Trigonal TlMgScCl6 from first principles

This crystal was derived from TlHgInCl6 (P312) by replacing Hg by Mg, then replacing In by Sc.

The geometry is from r2SCAN (500 eV cutoff) under symmetry constraints. Values from the hybrid HSE06 and PBEsol follow a separate relaxation.

Computing times, on virtual CPUs of a shared AMD EPYC server
Method | k-points | One run
r2SCAN | 4×4×4 | 34 s on 1 CPU
PBEsol | 4×4×4 | 29 s on 1 CPU
r2SCAN+SOC | 4×4×4 | 72 s on 1 CPU
HSE06 | 3×3×3 | 92 s on 1 CPU
One run is the wall time to compute the 9-atom cell from scratch, at fixed geometry with those k-points, plus any analysis of its bands, orbitals and charges, which differs between methods. Semilocal runs correct the energies, forces and stresses of HSE06 for a coarse k-mesh, and a single run's time leaves them out.

Spin-orbit coupling is left out of the properties listed below, though the crystal holds Tl. The HSE06 k-mesh is coarse, which can put its gap about 0.05 eV off.

The crystal is trigonal (P312). Its primitive cell in POSCAR format:
TlMgScCl6
1.0
6.5115 0 0
-3.2558 5.6391 0
0 0 7.0669
Cl Sc Mg Tl
6 1 1 1
Direct
0.3727 0.0012 0.7018
0.9988 0.3715 0.7018
0.6285 0.6273 0.7018
0.9988 0.6273 0.2982
0.6285 0.0012 0.2982
0.3727 0.3715 0.2982
0.6667 0.3333 0.5
0.3333 0.6667 0.5
0 0 0

Mg has 6 Cl at 2.51 Å; Sc has 6 Cl at 2.50 Å; Tl has 6 Cl at 3.21 Å.

Property | Method and value
Band gap (eV) | r2SCAN gives 3.82, HSE06 gives 4.93, PBEsol gives 3.32
Formation energy (eV/atom) | r2SCAN gives −2.092, HSE06 gives −1.980, PBEsol gives −1.856
Volume per atom (Å³) | r2SCAN gives 28.83, HSE06 gives 29.62, PBEsol gives 27.96
Mean static permittivity | r2SCAN gives 8.6, PBEsol gives 9.4
Bulk modulus (GPa) | HSE06 gives 18, PBEsol gives 21
Harmonic-mean electron mass (m_e) | HSE06 gives 2.014, PBEsol gives 2.056

In r2SCAN the gap is indirect; the valence edge is mainly Cl p and Tl s; the conduction edge is mainly Sc d.

At 0 K, r2SCAN finds no imaginary vibration at the zone centre.